Computed properties of SrNiSO2 (Cmcm)

This crystal was derived from SrNiO3 (P63/mmc) by replacing 33.3% of the O by S in an ordered pattern.

Method
Our DFT code relaxed the cell in r2SCAN, with our DFT code's soft PAW datasets, plane waves to 500 eV, Gaussian smearing of 0.1 eV. That geometry also served for the hybrid HSE06 (our DFT code). A copy was also relaxed with PBEsol (our DFT code) and the machine-learned potential PET-MAD-S 1.6.

Computing times, on virtual CPUs of a shared AMD EPYC server
Method | k-points | One run
r2SCAN (our DFT code) | 6×6×6 | 58 s on 1 CPU
r2SCAN (VASP) | 6×6×6 | not given
PBEsol (our DFT code) | 6×6×6 | 42 s on 1 CPU
r2SCAN (our DFT code, second run) | 6×6×6 | 38 s on 1 CPU
TASK (VASP) | 6×6×6 | not given
HSE06 (our DFT code) | 4×4×4 | 58 s on 2 CPUs
HSE12 (our DFT code) | 4×4×4 | 64 s on 2 CPUs
PET-MAD-S 1.6 | n/a | under 1 s on 1 CPU
PBEsol+DMFT (w2dynamics) | 8×6×6 | not given
One run is the wall time to compute the 10-atom cell from scratch, at fixed geometry with those k-points, plus any analysis of its bands, orbitals and charges, which differs between methods. DMFT's k-points and times are for primitive cells, which can have fewer atoms, and one run covers its bands and all the iterations of its loop.

A machine-learned potential finds that this structure, once disturbed, distorts and gains at least 265 meV per atom. The properties listed below are for a state with no moment on Ni. The formation energy's elemental references include the S8 molecule.

Structure
The crystal is orthorhombic (Cmcm). Its primitive cell in extended XYZ format, in Å:
10
Lattice="5.7554 0 0 -2.8777 5.3047 0 0 0 4.9581" pbc="T T T"
S 2.878 3.373 3.719
S 0 1.932 1.24
O -1.595 4.745 1.24
O 4.473 0.56 3.719
O 1.282 0.56 3.719
O 1.595 4.745 1.24
Ni 0 0 2.479
Ni 0 0 0
Sr 0 3.856 3.719
Sr 2.878 1.448 1.24

Properties
Band gap (eV): r2SCAN gives 0.30, HSE06 gives 0.75, PBEsol gives 0.04
Formation energy (eV/atom): r2SCAN gives −1.527, PBEsol gives −1.370
Volume per atom (Å³): r2SCAN gives 15.14, PBEsol gives 14.55, PET-MAD-S 1.6 gives 15.02

In r2SCAN the gap is direct; the valence edge is mainly O p and S p; the conduction edge is mainly Ni d and S p. Dynamical mean-field theory (PBEsol+DMFT in w2dynamics; U = 8.9 eV and J = 0.93 eV on Ni d; a static U of 8 eV on O p and 3 eV on S p) describes the paramagnet at 600 K. Such results depend on U and J, and a gap is typically 0.6 eV off. The paramagnet is an insulator, whose states are 9% Ni d just below the gap and 37% just above. It has a gap of about 0.3 eV and no large unscreened d moment.

Stability
At 0 K, PBEsol finds it unstable against strain.